Relaxed structures: CrB

In CrB, every Cr atom was replaced by Ta or W. Each began in the structure of CrB, and the atoms and the lattice relaxed within its symmetry.

CrB (Cmcm), relaxed in LDA (GPAW):
{"group": "Cmcm", "cell": {"a": 2.873, "b": 7.718, "c": 2.872}, "sites": [["B", "4c", 0, 0.435, 0.75], ["Cr", "4c", 0, 0.1457, 0.75]]}

CrB (Cmcm), relaxed in MS-B86bl (VASP):
{"group": "Cmcm", "cell": {"a": 2.908, "b": 7.807, "c": 2.908}, "sites": [["B", "4c", 0, 0.4351, 0.25], ["Cr", "4c", 0, 0.1463, 0.25]]}

TaB (Cmcm), relaxed in LDA (GPAW):
{"group": "Cmcm", "cell": {"a": 3.244, "b": 8.594, "c": 3.122}, "sites": [["B", "4c", 0, 0.4405, 0.75], ["Ta", "4c", 0, 0.1456, 0.75]]}

TaB (Cmcm), relaxed in MS-B86bl (VASP):
{"group": "Cmcm", "cell": {"a": 3.281, "b": 8.667, "c": 3.153}, "sites": [["B", "4c", 0, 0.4398, 0.75], ["Ta", "4c", 0, 0.1457, 0.75]]}

WB (Cmcm), relaxed in LDA (GPAW):
{"group": "Cmcm", "cell": {"a": 3.132, "b": 8.398, "c": 3.06}, "sites": [["B", "4c", 0, 0.4391, 0.75], ["W", "4c", 0, 0.1447, 0.75]]}

WB (Cmcm), relaxed in MS-B86bl (VASP):
{"group": "Cmcm", "cell": {"a": 3.164, "b": 8.466, "c": 3.091}, "sites": [["B", "4c", 0, 0.4387, 0.75], ["W", "4c", 0, 0.145, 0.75]]}

WB (Cmcm), held on the lattice of CrB, relaxed in r2SCAN (VASP):
{"group": "Cmcm", "cell": {"a": 2.907, "b": 7.8, "c": 2.903}, "sites": [["B", "4c", 0, 0.4385, 0.75], ["W", "4c", 0, 0.1463, 0.75]]}

WB (Cmcm), held on the lattice of CrB, relaxed in PBEsol (VASP):
{"group": "Cmcm", "cell": {"a": 2.892, "b": 7.774, "c": 2.894}, "sites": [["B", "4c", 0, 0.4384, 0.25], ["W", "4c", 0, 0.1465, 0.25]]}

WB (Cmcm), held on the lattice of CrB, relaxed in LDA (GPAW):
{"group": "Cmcm", "cell": {"a": 2.873, "b": 7.718, "c": 2.872}, "sites": [["B", "4c", 0, 0.4388, 0.75], ["W", "4c", 0, 0.1465, 0.75]]}

WB (Cmcm), held on the lattice of CrB, relaxed in MS-B86bl (VASP):
{"group": "Cmcm", "cell": {"a": 2.908, "b": 7.807, "c": 2.908}, "sites": [["B", "4c", 0, 0.4384, 0.25], ["W", "4c", 0, 0.1465, 0.25]]}
